Cubic Ag4CuIn from first principles

This crystal was built from Ni4CuIn (F-43m) by replacing Ni by Ag.

The geometry is from PBEsol (Quantum ESPRESSO, 50 Ry cutoff) under symmetry constraints. Values from the machine-learned potential MACE-MPA-0, r2SCAN (our DFT code) and LDA (our DFT code) follow a separate relaxation.

Computing times, on virtual CPUs of a shared AMD EPYC server
Method | k-points | One run
PBEsol (Quantum ESPRESSO) | 9×9×9 | not given
LDA (our DFT code) | 9×9×9 | 20 s on 1 CPU
MS-PBEl (VASP) | 9×9×9 | not given
r2SCAN (our DFT code) | 9×9×9 | 20 s on 1 CPU
HSE06 (our DFT code) | 7×7×7 | 51 s on 6 CPUs
MACE-MPA-0 | n/a | under 1 s on 1 CPU
One run is the wall time to compute the 6-atom cell from scratch, at fixed geometry with those k-points, plus any analysis of its bands, orbitals and charges, which differs between methods.

A machine-learned potential finds that this structure, once disturbed, distorts and gains at least 198 meV per atom. The density of states is a broadened average over interpolated bands, and can be 20% or more from the value at the Fermi level itself.

The crystal is cubic (F-43m). Its primitive cell in POSCAR format:
Ag4CuIn
1.0
0 3.7908 3.7908
3.7908 0 3.7908
3.7908 3.7908 0
Ag Cu In
4 1 1
Direct
0.3748 0.8757 0.3748
0.3748 0.3748 0.8757
0.3748 0.3748 0.3748
0.8757 0.3748 0.3748
0 0 0
0.75 0.75 0.75

At 0 K, PBEsol in our DFT code finds it unstable, with imaginary vibration at the zone centre (down to 63i cm⁻¹). In PBEsol it is unstable against its elements.

Formation energy (eV/atom): PBEsol gives 0.232, MACE-MPA-0 gives 0.215, r2SCAN gives 0.239, LDA gives 0.254
Volume per atom (Å³): PBEsol gives 18.16, MACE-MPA-0 gives 19.54, r2SCAN gives 18.75, LDA gives 17.48
Density of states at E_F (states/eV per atom): PBEsol gives 0.34, r2SCAN gives 0.32, LDA gives 0.34
Highest phonon at Γ (cm⁻¹): MACE-MPA-0 gives 245, r2SCAN gives 270

It has no band gap in PBEsol. It has none in HSE06 either.